Relaxed structures: In4GaP3Sb2

In In4GaP3Sb2, one Sb atom in 6 was replaced by Se, Sn or Bi. All runs used one cell of 30 atoms, in which the atoms and the lattice relaxed.

In4GaP3Sb2 (F222), relaxed in r2SCAN:
{"group": "F222", "cell": {"a": 6.061, "b": 6.062, "c": 30.506}, "sites": [["Ga", "4a", 0, 0, 0], ["In", "8g", 0, 0, 0.2025], ["In", "8g", 0, 0, 0.4127], ["P", "4c", 0.25, 0.25, 0.25], ["P", "8h", 0.25, 0.25, 0.0398], ["Sb", "8h", 0.25, 0.25, 0.6449]]}

In4GaP3Sb2 (F222), relaxed in PBEsol:
{"group": "F222", "cell": {"a": 6.033, "b": 6.034, "c": 30.343}, "sites": [["Ga", "4a", 0, 0, 0], ["In", "8g", 0, 0, 0.2026], ["In", "8g", 0, 0, 0.4129], ["P", "4c", 0.25, 0.25, 0.25], ["P", "8h", 0.25, 0.25, 0.0397], ["Sb", "8h", 0.25, 0.25, 0.6449]]}

In4GaP3Sb2 (F222), relaxed in r2SCAN0+SOC:
{"group": "F222", "cell": {"a": 6.02, "b": 6.022, "c": 30.305}, "sites": [["Ga", "4a", 0, 0, 0], ["In", "8g", 0, 0, 0.2025], ["In", "8g", 0, 0, 0.4125], ["P", "4c", 0.25, 0.25, 0.25], ["P", "8h", 0.25, 0.25, 0.0401], ["Sb", "8h", 0.25, 0.25, 0.645]]}

Se substituting for Sb in In4GaP3Sb2 (F222), 1 in 6, relaxed in r2SCAN:
30
Lattice="4.281 -4.2828 0 4.2839 8.5686 0 -2.1405 2.1414 15.2049" pbc="T T T"
Ga 0 0 0.011
P 4.281 -2.12 1.22
P 4.282 2.143 1.229
P 4.284 6.406 1.22
In 2.14 -2.141 2.637
In 6.427 2.107 2.633
In 2.137 2.178 2.633
Sb 2.175 0.032 4.398
Se 2.142 4.284 4.391
Sb 6.39 4.254 4.398
In 0 0 6.151
In 4.328 -0.003 6.153
In 4.236 4.289 6.153
P 0.025 2.14 7.581
P 4.282 2.143 7.574
P 4.259 6.429 7.581
In 2.14 -2.141 9.023
In 2.149 2.133 9.058
In 2.135 6.436 9.058
Sb 2.14 -0.013 10.801
Sb 2.142 4.284 10.802
Sb 2.144 8.582 10.801
In 0 0 12.572
In 0 4.281 12.575
In 4.284 4.288 12.575
P -0.002 2.139 14.015
P 4.282 2.143 14.014
P 4.286 6.43 14.015
Ga 2.134 2.146 15.2
Ga 2.15 6.423 15.2

Se substituting for Sb in In4GaP3Sb2 (F222), 1 in 6, relaxed in PBEsol:
30
Lattice="4.2588 -4.2658 0 4.2594 8.5322 0 -2.1294 2.1329 15.1132" pbc="T T T"
Ga 0 0 0.015
P 4.26 -2.113 1.205
P 4.259 2.133 1.215
P 4.259 6.379 1.205
In 2.129 -2.133 2.612
In 6.393 2.096 2.617
In 2.126 2.171 2.617
Sb 2.16 0.027 4.368
Sb 6.358 4.24 4.368
Se 2.13 4.266 4.361
In 0 0 6.119
In 4.306 -0.004 6.113
In 4.212 4.27 6.113
P 0.027 2.132 7.537
P 4.259 2.133 7.528
P 4.233 6.4 7.537
In 2.129 -2.133 8.965
In 2.14 2.123 9.004
In 2.12 6.409 9.004
Sb 2.129 -0.015 10.738
Sb 2.13 4.266 10.741
Sb 2.131 8.548 10.738
In 0 0 12.502
In -0.002 4.262 12.506
In 4.262 4.271 12.506
P -0.004 2.128 13.934
P 4.259 2.133 13.932
P 4.264 6.404 13.934
Ga 2.122 2.138 15.11
Ga 2.137 6.394 15.11

Sn substituting for Sb in In4GaP3Sb2 (F222), 1 in 6, relaxed in r2SCAN:
30
Lattice="4.2539 -4.2497 0 4.253 8.4984 0 -2.127 2.1248 15.4882" pbc="T T T"
P 4.25 -2.134 1.218
P 4.253 2.124 1.205
P 4.257 6.382 1.218
In 2.127 -2.125 2.688
In 6.377 2.076 2.672
In 2.13 2.173 2.672
Sb 2.146 0.019 4.493
Sn 2.127 4.249 4.494
Sb 6.361 4.23 4.493
In 0 0 6.289
In 4.303 0.004 6.308
In 4.204 4.245 6.308
P -0.013 2.119 7.763
P 4.253 2.124 7.78
P 4.266 6.38 7.763
In 2.127 -2.125 9.238
In 2.118 2.121 9.225
In 2.135 6.377 9.225
Sb 2.13 0.003 11.011
Sb 2.127 4.249 10.999
Sb 2.123 8.495 11.011
In 0 0 12.783
In 4.246 4.244 12.782
In 0.007 4.254 12.782
P 0.001 2.128 14.239
P 4.253 2.124 14.246
P 4.252 6.371 14.239
Ga 2.127 -2.125 15.468
Ga 2.124 2.123 15.471
Ga 2.129 6.375 15.471

Sn substituting for Sb in In4GaP3Sb2 (F222), 1 in 6, relaxed in PBEsol:
30
Lattice="4.2321 -4.229 0 4.2315 8.4574 0 -2.116 2.1145 15.4206" pbc="T T T"
P 4.227 -2.124 1.212
P 4.232 2.114 1.197
P 4.237 6.352 1.212
In 2.116 -2.114 2.678
In 6.344 2.066 2.653
In 2.119 2.162 2.653
Sb 2.142 0.024 4.472
Sn 2.116 4.229 4.472
Sb 6.322 4.205 4.472
In 0 0 6.257
In 4.282 0.004 6.287
In 4.182 4.225 6.287
P -0.014 2.107 7.728
P 4.232 2.114 7.747
P 4.246 6.351 7.728
In 2.116 -2.114 9.197
In 2.105 2.109 9.182
In 2.126 6.348 9.182
Sb 2.116 4.229 10.95
Sb 2.12 0.003 10.964
Sb 2.112 8.454 10.964
In 0 0 12.731
In 0.009 4.235 12.731
In 4.223 4.223 12.731
P 0.001 2.118 14.178
P 4.232 2.114 14.187
P 4.231 6.34 14.178
Ga 2.116 -2.114 15.4
Ga 2.112 2.111 15.404
Ga 2.119 6.346 15.404

Bi substituting for Sb in In4GaP3Sb2 (F222), 1 in 6, relaxed in r2SCAN:
30
Lattice="4.2932 -4.2931 0 4.2921 8.5851 0 -2.1466 2.1465 15.2964" pbc="T T T"
P 4.285 -2.153 1.205
P 4.293 2.146 1.193
P 4.3 6.445 1.205
In 2.146 2.114 2.633
In 6.439 2.177 2.633
In 2.147 -2.147 2.671
Sb 2.146 -0.001 4.432
Bi 2.146 4.293 4.436
Sb 6.439 4.293 4.432
In 0 0 6.192
In 4.259 0 6.236
In 4.326 4.292 6.236
P -0.009 2.136 7.662
P 4.293 2.146 7.678
P 4.301 6.449 7.662
In 2.147 -2.147 9.118
In 2.138 2.15 9.111
In 2.154 6.435 9.111
Sb 2.148 0.003 10.87
Sb 2.146 4.293 10.869
Sb 2.144 8.582 10.87
In 0 0 12.626
In 0.001 4.294 12.626
In 4.291 4.291 12.626
P 0.002 2.148 14.07
P 4.293 2.146 14.07
P 4.29 6.437 14.07
Ga 2.147 -2.147 15.282
Ga 2.15 2.142 15.283
Ga 2.143 6.443 15.283

Bi substituting for Sb in In4GaP3Sb2 (F222), 1 in 6, relaxed in PBEsol:
30
Lattice="4.2734 -4.2741 0 4.2718 8.5466 0 -2.1367 2.1371 15.2154" pbc="T T T"
P 4.264 -2.144 1.195
P 4.273 2.136 1.181
P 4.281 6.416 1.195
In 2.137 2.104 2.61
In 6.409 2.169 2.61
In 2.137 -2.137 2.653
Sb 2.137 0 4.407
Bi 2.136 4.273 4.41
Sb 6.408 4.273 4.407
In 0 0 6.16
In 4.238 0 6.207
In 4.307 4.273 6.207
P -0.009 2.125 7.621
P 4.273 2.136 7.639
P 4.281 6.422 7.621
In 2.137 -2.137 9.07
In 2.127 2.14 9.061
In 2.145 6.407 9.061
Sb 2.138 0.003 10.815
Sb 2.136 4.273 10.813
Sb 2.134 8.543 10.815
In 0 0 12.565
In 0.002 4.275 12.565
In 4.27 4.271 12.565
P 0.002 2.139 13.998
P 4.273 2.136 13.999
P 4.27 6.408 13.998
Ga 2.137 -2.137 15.2
Ga 2.139 2.132 15.202
Ga 2.132 6.415 15.202

Bi substituting for Sb in In4GaP3Sb2 (F222), 1 in 6, relaxed in r2SCAN0+SOC:
30
Lattice="4.2637 -4.2638 0 4.2615 8.5255 0 -2.1319 2.1319 15.1929" pbc="T T T"
P 4.256 -2.138 1.205
P 4.263 2.131 1.193
P 4.27 6.4 1.205
In 2.131 2.101 2.624
In 6.394 2.16 2.624
In 2.132 -2.132 2.66
Sb 2.131 -0.001 4.406
Bi 2.131 4.263 4.409
Sb 6.394 4.263 4.406
In 0 0 6.151
In 4.231 -0.001 6.191
In 4.294 4.262 6.191
P -0.008 2.122 7.609
P 4.263 2.131 7.623
P 4.269 6.404 7.609
In 2.124 2.134 9.049
In 2.138 6.391 9.049
In 2.132 -2.132 9.056
Sb 2.133 0.003 10.792
Sb 2.131 4.263 10.791
Sb 2.128 8.523 10.792
In 0 0 12.533
In 0.001 4.265 12.533
In 4.26 4.261 12.533
P 0.002 2.133 13.968
P 4.263 2.131 13.968
P 4.26 6.393 13.968
Ga 2.132 -2.132 15.179
Ga 2.134 2.128 15.181
Ga 2.127 6.398 15.181
